Relaxed structures: YTaO4

In YTaO4, one Ta atom in 4 was replaced by Ca, In or Sb. All runs used one cell of 24 atoms, in which the atoms and the lattice relaxed.

Ca substituting for Ta in YTaO4 (P2/c), 1 in 4, spin-polarized, relaxed in r2SCAN:
24
Lattice="4.6782 0 5.3791 -5.2334 5.4533 -0.0527 -5.2334 -5.4533 -0.0527" pbc="T T T"
O -6.597 -3.064 0.122
O -3.953 2.852 0.062
O -9.173 0.405 0.341
O -3.849 0.36 0.644
Ta -2.81 -3.76 1.229
Y -5.372 -1.363 1.279
Y -0.139 -1.292 1.332
Ta -2.701 1.694 1.381
O -6.895 0.36 1.914
O -1.572 0.405 2.217
O -4.147 -3.064 2.436
O -1.558 -2.602 2.548
O -4.021 2.406 2.676
O -1.666 3.07 2.729
O -4.477 -0.237 2.994
O 0.972 -0.44 3.235
Y -0.497 -4.084 3.985
Ca -3.033 -1.62 3.968
Y -0.335 1.369 4.005
Ta -3.033 3.807 3.968
O 3.429 -0.44 4.807
O -1.589 -0.237 4.943
O 0.833 -2.384 5.261
O -2.045 2.406 5.261

Ca substituting for Ta in YTaO4 (P2/c), 1 in 4, spin-polarized, relaxed in PBEsol:
24
Lattice="4.6755 0 5.335 -5.2147 5.4009 -0.0659 -5.2147 -5.4009 -0.0659" pbc="T T T"
O -6.68 2.492 -0.076
O -3.922 2.762 0.018
O -6.569 -3.028 0.112
O -9.139 0.363 0.311
O -3.786 0.234 0.661
Ta -2.782 -3.717 1.219
Y -5.349 -1.385 1.251
Y -0.135 -1.306 1.317
Ta -2.702 1.684 1.35
O -6.913 0.234 1.841
O -1.56 0.363 2.192
O -4.13 -3.028 2.39
O -1.563 -2.639 2.551
O -4.019 2.492 2.579
O -1.643 2.977 2.728
O -4.412 -0.156 2.839
O 0.954 -0.383 3.244
Y -0.441 -4.036 3.942
Ca -3.012 -1.523 3.919
Ta -3.012 3.8 3.919
Y -0.368 1.365 3.961
O 3.452 -0.383 4.725
O -1.612 -0.156 4.999
O 0.834 -2.424 5.175

Ca substituting for Ta in YTaO4 (P2/c), 1 in 4, spin-polarized, relaxed in r2SCAN+D3(BJ)-ATM:
24
Lattice="4.671 0 5.3663 -5.2238 5.4361 -0.0539 -5.2238 -5.4361 -0.0539" pbc="T T T"
O -6.584 -3.054 0.122
O -3.942 2.836 0.056
O -9.151 0.394 0.333
O -3.84 0.346 0.641
Ta -2.802 -3.75 1.226
Y -5.362 -1.362 1.274
Y -0.138 -1.293 1.328
Ta -2.698 1.686 1.377
O -6.884 0.346 1.907
O -1.573 0.394 2.216
O -4.14 -3.054 2.427
O -1.558 -2.6 2.546
O -4.018 2.411 2.659
O -1.66 3.053 2.727
O -4.458 -0.226 2.974
O 0.97 -0.428 3.226
Y -0.492 -4.07 3.974
Ca -3.027 -1.606 3.957
Y -0.337 1.366 3.994
Ta -3.027 3.802 3.957
O 3.424 -0.428 4.796
O -1.595 -0.226 4.941
O 0.83 -2.383 5.242
O -2.035 2.411 5.256

In substituting for Ta in YTaO4 (P2/c), 1 in 4, spin-polarized, relaxed in r2SCAN:
24
Lattice="4.6174 0 5.2991 -5.1938 5.4687 -0.0273 -5.1938 -5.4687 -0.0273" pbc="T T T"
O -3.87 2.972 0.002
O -6.558 -3.084 0.104
O -9.136 0.45 0.396
O -3.897 0.388 0.64
Ta -2.769 -3.797 1.246
Y -5.338 -1.369 1.291
Y -0.144 -1.283 1.318
Ta -2.713 1.672 1.363
O -6.779 0.388 1.941
O -1.539 0.45 2.185
O -4.118 -3.084 2.477
O -1.612 -2.497 2.607
O -4.04 2.404 2.626
O -1.677 3.081 2.698
O -4.341 -0.318 3.052
O 0.954 -0.441 3.19
Y -0.501 -4.115 3.918
In -3.029 -1.711 3.94
Ta -3.029 3.816 3.94
Y -0.364 1.353 3.99
O 3.375 -0.441 4.745
O -1.718 -0.318 4.828
O 0.813 -2.388 5.209
O -2.019 2.404 5.254

In substituting for Ta in YTaO4 (P2/c), 1 in 4, spin-polarized, relaxed in PBEsol:
24
Lattice="4.6141 0 5.2722 -5.1794 5.4185 -0.0366 -5.1794 -5.4185 -0.0366" pbc="T T T"
O -6.605 2.433 -0.018
O -3.846 2.914 -0.024
O -6.524 -3.055 0.111
O -9.125 0.411 0.376
O -3.863 0.344 0.614
Ta -2.774 -3.768 1.234
Y -5.321 -1.356 1.272
Y -0.141 -1.294 1.309
Ta -2.688 1.651 1.347
O -6.778 0.344 1.931
O -1.516 0.411 2.168
O -4.117 -3.055 2.434
O -1.616 -2.505 2.605
O -4.037 2.433 2.562
O -1.659 3.016 2.7
O -4.304 -0.269 2.966
O 0.953 -0.409 3.175
Y -5.65 1.33 3.849
In -3.014 -1.616 3.908
Ta -3.014 3.791 3.908
Y -0.377 1.33 3.968
O 3.378 -0.409 4.715
O -1.724 -0.269 4.851
O 0.811 -2.403 5.153

In substituting for Ta in YTaO4 (P2/c), 1 in 4, spin-polarized, relaxed in r2SCAN+D3(BJ)-ATM:
24
Lattice="4.6122 0 5.2877 -5.1869 5.4504 -0.0282 -5.1869 -5.4504 -0.0282" pbc="T T T"
O -3.863 2.957 -0.003
O -6.547 -3.073 0.106
O -9.122 0.439 0.389
O -3.89 0.377 0.636
Ta -2.766 -3.787 1.243
Y -5.331 -1.368 1.287
Y -0.144 -1.283 1.315
Ta -2.708 1.663 1.359
O -6.771 0.377 1.937
O -1.539 0.439 2.184
O -4.115 -3.073 2.467
O -1.611 -2.493 2.604
O -4.037 2.405 2.611
O -1.672 3.064 2.698
O -4.328 -0.307 3.036
O 0.954 -0.43 3.181
Y -0.498 -4.101 3.908
In -3.024 -1.696 3.93
Ta -3.024 3.808 3.93
Y -0.365 1.35 3.981
O 3.37 -0.43 4.736
O -1.721 -0.307 4.825
O 0.81 -2.386 5.191
O -2.012 2.405 5.25

Sb substituting for Ta in YTaO4 (P2/c), 1 in 4, relaxed in r2SCAN:
24
Lattice="4.5181 0 5.2642 -5.1243 5.478 0.0092 -5.1243 -5.478 0.0092" pbc="T T T"
O -6.496 2.387 0.043
O -3.92 0.477 0.526
O -9.039 0.491 0.579
Ta -2.686 -3.8 1.323
Y -5.276 -1.27 1.328
Y -0.152 -1.259 1.318
Ta -2.741 1.678 1.322
O -6.632 0.477 2.13
O -1.512 0.491 2.076
O -1.674 -2.364 2.641
O -4.055 2.387 2.612
O -4.008 -3.105 2.675
O -1.694 3.091 2.656
O -4.197 -0.46 3.143
O 0.922 -0.473 3.17
Sb -3.017 -1.733 3.96
Y -5.544 1.248 3.967
Y -0.489 1.248 3.952
Ta -3.017 3.798 3.96
O 3.293 -0.473 4.731
O -1.837 -0.46 4.777
O -2.025 -3.105 5.244
O 0.785 -2.387 5.254
O 0.765 3.114 5.269

Sb substituting for Ta in YTaO4 (P2/c), 1 in 4, relaxed in PBEsol:
24
Lattice="4.4992 0 5.2399 -5.111 5.4342 0.0162 -5.111 -5.4342 0.0162" pbc="T T T"
O -6.47 2.385 0.065
O -3.915 0.452 0.524
O -9.019 0.464 0.58
Ta -2.68 -3.778 1.318
Y -5.264 -1.272 1.33
Y -0.153 -1.256 1.314
Ta -2.737 1.656 1.326
O -6.613 0.452 2.137
O -1.509 0.464 2.081
O -4.014 -3.068 2.643
O -1.66 -2.367 2.649
O -4.058 2.385 2.595
O -1.686 3.05 2.665
O -4.194 -0.425 3.125
O 0.912 -0.449 3.153
Y -0.489 1.249 3.938
Sb -3.014 -1.704 3.95
Y -5.54 1.249 3.962
Ta -3.014 3.772 3.95
O 3.281 -0.449 4.715
O -1.835 -0.425 4.775
O 0.768 -2.384 5.219
O 0.742 3.067 5.235
O -2.015 -3.068 5.257

Sb substituting for Ta in YTaO4 (P2/c), 1 in 4, relaxed in r2SCAN+D3(BJ)-ATM:
24
Lattice="4.511 0 5.2557 -5.1164 5.4547 0.0093 -5.1164 -5.4547 0.0093" pbc="T T T"
O -6.483 2.383 0.052
O -3.911 0.465 0.52
O -9.024 0.479 0.573
Ta -2.682 -3.79 1.321
Y -5.268 -1.27 1.326
Y -0.151 -1.259 1.316
Ta -2.737 1.664 1.321
O -6.624 0.465 2.131
O -1.512 0.479 2.078
O -1.667 -2.361 2.648
O -4.052 2.383 2.599
O -4.005 -3.086 2.66
O -1.688 3.072 2.661
O -4.187 -0.447 3.133
O 0.923 -0.46 3.161
Y -0.488 1.249 3.946
Sb -3.012 -1.72 3.953
Y -5.537 1.249 3.961
Ta -3.012 3.787 3.953
O 3.286 -0.46 4.728
O -1.838 -0.447 4.774
O -2.019 -3.086 5.247
O 0.78 -2.383 5.237
O 0.759 3.094 5.25
